Relaxed structures: Nb5Cu

In Nb5Cu, every Nb atom was replaced by V, Cr, Ta or W. Each began in the structure of Nb5Cu, and the atoms and the lattice relaxed within its symmetry.

Nb5Cu (P4/mmm), relaxed in PBEsol (our DFT code):
{"group": "P4/mmm", "cell": {"a": 3.303, "c": 9.096}, "sites": [["Cu", "1d", 0.5, 0.5, 0.5], ["Nb", "1a", 0, 0, 0], ["Nb", "2g", 0, 0, 0.3469], ["Nb", "2h", 0.5, 0.5, 0.1775]]}

Nb5Cu (P4/mmm), relaxed in BEEF-vdW (VASP):
{"group": "P4/mmm", "cell": {"a": 3.344, "c": 9.261}, "sites": [["Cu", "1d", 0.5, 0.5, 0.5], ["Nb", "1a", 0, 0, 0], ["Nb", "2g", 0, 0, 0.3445], ["Nb", "2h", 0.5, 0.5, 0.1767]]}

Nb5Cu (P4/mmm), relaxed in r2SCAN+rVV10 (our DFT code):
{"group": "P4/mmm", "cell": {"a": 3.321, "c": 9.146}, "sites": [["Cu", "1d", 0.5, 0.5, 0.5], ["Nb", "1a", 0, 0, 0], ["Nb", "2g", 0, 0, 0.3476], ["Nb", "2h", 0.5, 0.5, 0.1774]]}

Nb5Cu (P4/mmm), relaxed in HSE06 (our DFT code):
{"group": "P4/mmm", "cell": {"a": 3.32, "c": 9.18}, "sites": [["Cu", "1d", 0.5, 0.5, 0.5], ["Nb", "1a", 0, 0, 0], ["Nb", "2g", 0, 0, 0.3447], ["Nb", "2h", 0.5, 0.5, 0.1768]]}

V5Cu (P4/mmm), relaxed in PBEsol (our DFT code):
{"group": "P4/mmm", "cell": {"a": 2.987, "c": 8.578}, "sites": [["Cu", "1d", 0.5, 0.5, 0.5], ["V", "1a", 0, 0, 0], ["V", "2g", 0, 0, 0.3293], ["V", "2h", 0.5, 0.5, 0.1713]]}

V5Cu (P4/mmm), relaxed in BEEF-vdW (VASP):
{"group": "P4/mmm", "cell": {"a": 3.028, "c": 8.734}, "sites": [["Cu", "1d", 0.5, 0.5, 0.5], ["V", "1a", 0, 0, 0], ["V", "2g", 0, 0, 0.3273], ["V", "2h", 0.5, 0.5, 0.1705]]}

V5Cu (P4/mmm), relaxed in r2SCAN+rVV10 (our DFT code):
{"group": "P4/mmm", "cell": {"a": 2.997, "c": 8.629}, "sites": [["Cu", "1d", 0.5, 0.5, 0.5], ["V", "1a", 0, 0, 0], ["V", "2g", 0, 0, 0.33], ["V", "2h", 0.5, 0.5, 0.1713]]}

V5Cu (P4/mmm), relaxed in HSE06 (our DFT code):
{"group": "P4/mmm", "cell": {"a": 2.998, "c": 8.632}, "sites": [["Cu", "1d", 0.5, 0.5, 0.5], ["V", "1a", 0, 0, 0], ["V", "2g", 0, 0, 0.3232], ["V", "2h", 0.5, 0.5, 0.1707]]}

Cr5Cu (P4/mmm), relaxed in PBEsol (our DFT code):
{"group": "P4/mmm", "cell": {"a": 2.84, "c": 8.4}, "sites": [["Cr", "1a", 0, 0, 0], ["Cr", "2g", 0, 0, 0.3238], ["Cr", "2h", 0.5, 0.5, 0.1678], ["Cu", "1d", 0.5, 0.5, 0.5]]}

Cr5Cu (P4/mmm), relaxed in BEEF-vdW (VASP):
{"group": "P4/mmm", "cell": {"a": 2.871, "c": 8.582}, "sites": [["Cr", "1a", 0, 0, 0], ["Cr", "2g", 0, 0, 0.3214], ["Cr", "2h", 0.5, 0.5, 0.1664], ["Cu", "1d", 0.5, 0.5, 0.5]]}

Cr5Cu (P4/mmm), relaxed in r2SCAN+rVV10 (our DFT code):
{"group": "P4/mmm", "cell": {"a": 2.85, "c": 8.391}, "sites": [["Cr", "1a", 0, 0, 0], ["Cr", "2g", 0, 0, 0.3249], ["Cr", "2h", 0.5, 0.5, 0.1688], ["Cu", "1d", 0.5, 0.5, 0.5]]}

Cr5Cu (P4/mmm), relaxed in HSE06 (our DFT code):
{"group": "P4/mmm", "cell": {"a": 2.823, "c": 8.508}, "sites": [["Cr", "1a", 0, 0, 0], ["Cr", "2g", 0, 0, 0.3201], ["Cr", "2h", 0.5, 0.5, 0.1666], ["Cu", "1d", 0.5, 0.5, 0.5]]}

Ta5Cu (P4/mmm), relaxed in r2SCAN (our DFT code):
{"group": "P4/mmm", "cell": {"a": 3.3, "c": 9.358}, "sites": [["Cu", "1d", 0.5, 0.5, 0.5], ["Ta", "1a", 0, 0, 0], ["Ta", "2g", 0, 0, 0.3456], ["Ta", "2h", 0.5, 0.5, 0.1753]]}

Ta5Cu (P4/mmm), relaxed in BEEF-vdW (VASP):
{"group": "P4/mmm", "cell": {"a": 3.324, "c": 9.434}, "sites": [["Cu", "1d", 0.5, 0.5, 0.5], ["Ta", "1a", 0, 0, 0], ["Ta", "2g", 0, 0, 0.3441], ["Ta", "2h", 0.5, 0.5, 0.1749]]}

Ta5Cu (P4/mmm), relaxed in r2SCAN+rVV10 (our DFT code):
{"group": "P4/mmm", "cell": {"a": 3.291, "c": 9.319}, "sites": [["Cu", "1d", 0.5, 0.5, 0.5], ["Ta", "1a", 0, 0, 0], ["Ta", "2g", 0, 0, 0.3459], ["Ta", "2h", 0.5, 0.5, 0.1753]]}

Ta5Cu (P4/mmm), relaxed in HSE06 (our DFT code):
{"group": "P4/mmm", "cell": {"a": 3.301, "c": 9.416}, "sites": [["Cu", "1d", 0.5, 0.5, 0.5], ["Ta", "1a", 0, 0, 0], ["Ta", "2g", 0, 0, 0.3432], ["Ta", "2h", 0.5, 0.5, 0.1749]]}

W5Cu (P4/mmm), relaxed in r2SCAN (our DFT code):
{"group": "P4/mmm", "cell": {"a": 3.205, "c": 8.892}, "sites": [["Cu", "1d", 0.5, 0.5, 0.5], ["W", "1a", 0, 0, 0], ["W", "2g", 0, 0, 0.3456], ["W", "2h", 0.5, 0.5, 0.1774]]}

W5Cu (P4/mmm), relaxed in PBEsol (our DFT code):
{"group": "P4/mmm", "cell": {"a": 3.189, "c": 8.864}, "sites": [["Cu", "1d", 0.5, 0.5, 0.5], ["W", "1a", 0, 0, 0], ["W", "2g", 0, 0, 0.3454], ["W", "2h", 0.5, 0.5, 0.177]]}

W5Cu (P4/mmm), relaxed in BEEF-vdW (VASP):
{"group": "P4/mmm", "cell": {"a": 3.224, "c": 8.986}, "sites": [["Cu", "1d", 0.5, 0.5, 0.5], ["W", "1a", 0, 0, 0], ["W", "2g", 0, 0, 0.3442], ["W", "2h", 0.5, 0.5, 0.1766]]}

W5Cu (P4/mmm), relaxed in r2SCAN+rVV10 (our DFT code):
{"group": "P4/mmm", "cell": {"a": 3.196, "c": 8.873}, "sites": [["Cu", "1d", 0.5, 0.5, 0.5], ["W", "1a", 0, 0, 0], ["W", "2g", 0, 0, 0.3458], ["W", "2h", 0.5, 0.5, 0.1774]]}

W5Cu (P4/mmm), relaxed in HSE06 (our DFT code):
{"group": "P4/mmm", "cell": {"a": 3.194, "c": 8.929}, "sites": [["Cu", "1d", 0.5, 0.5, 0.5], ["W", "1a", 0, 0, 0], ["W", "2g", 0, 0, 0.3443], ["W", "2h", 0.5, 0.5, 0.1768]]}

V5Cu (P4/mmm), held on the lattice of Nb5Cu, relaxed in r2SCAN (our DFT code):
{"group": "P4/mmm", "cell": {"a": 3.33, "c": 9.177}, "sites": [["Cu", "1d", 0.5, 0.5, 0.5], ["V", "1a", 0, 0, 0], ["V", "2g", 0, 0, 0.3108], ["V", "2h", 0.5, 0.5, 0.1682]]}

V5Cu (P4/mmm), held on the lattice of Nb5Cu, relaxed in PBEsol (our DFT code):
{"group": "P4/mmm", "cell": {"a": 3.303, "c": 9.096}, "sites": [["Cu", "1d", 0.5, 0.5, 0.5], ["V", "1a", 0, 0, 0], ["V", "2g", 0, 0, 0.3127], ["V", "2h", 0.5, 0.5, 0.1693]]}

V5Cu (P4/mmm), held on the lattice of Nb5Cu, relaxed in BEEF-vdW (VASP):
{"group": "P4/mmm", "cell": {"a": 3.343, "c": 9.263}, "sites": [["Cu", "1d", 0.5, 0.5, 0.5], ["V", "1a", 0, 0, 0], ["V", "2g", 0, 0, 0.3039], ["V", "2h", 0.5, 0.5, 0.1661]]}

V5Cu (P4/mmm), held on the lattice of Nb5Cu, relaxed in r2SCAN+rVV10 (our DFT code):
{"group": "P4/mmm", "cell": {"a": 3.321, "c": 9.146}, "sites": [["Cu", "1d", 0.5, 0.5, 0.5], ["V", "1a", 0, 0, 0], ["V", "2g", 0, 0, 0.3132], ["V", "2h", 0.5, 0.5, 0.1686]]}

V5Cu (P4/mmm), held on the lattice of Nb5Cu, relaxed in HSE06 (our DFT code):
{"group": "P4/mmm", "cell": {"a": 3.319, "c": 9.183}, "sites": [["Cu", "1d", 0.5, 0.5, 0.5], ["V", "1a", 0, 0, 0], ["V", "2g", 0, 0, 0.2897], ["V", "2h", 0.5, 0.5, 0.1637]]}
